Relaxed structures: Ta2RuCu

In Ta2RuCu, every Ru atom was replaced by Rh or Ir. Each began in the structure of Ta2RuCu, and the atoms and the lattice relaxed within its symmetry.

Ta2RuCu (I4/mmm), relaxed in LDA (VASP):
{"group": "I4/mmm", "cell": {"a": 3.947, "c": 7.539}, "sites": [["Cu", "2b", 0, 0, 0.5], ["Ru", "2a", 0, 0, 0], ["Ta", "4d", 0, 0.5, 0.25]]}

Ta2RuCu (I4/mmm), relaxed in r2SCAN (our DFT code):
{"group": "I4/mmm", "cell": {"a": 4.002, "c": 7.59}, "sites": [["Cu", "2b", 0, 0, 0.5], ["Ru", "2a", 0, 0, 0], ["Ta", "4d", 0, 0.5, 0.25]]}

Ta2IrCu (I4/mmm), relaxed in LDA (VASP):
{"group": "I4/mmm", "cell": {"a": 3.889, "c": 7.848}, "sites": [["Cu", "2b", 0, 0, 0.5], ["Ir", "2a", 0, 0, 0], ["Ta", "4d", 0, 0.5, 0.25]]}

Ta2IrCu (I4/mmm), relaxed in r2SCAN (our DFT code):
{"group": "I4/mmm", "cell": {"a": 3.934, "c": 7.907}, "sites": [["Cu", "2b", 0, 0, 0.5], ["Ir", "2a", 0, 0, 0], ["Ta", "4d", 0, 0.5, 0.25]]}
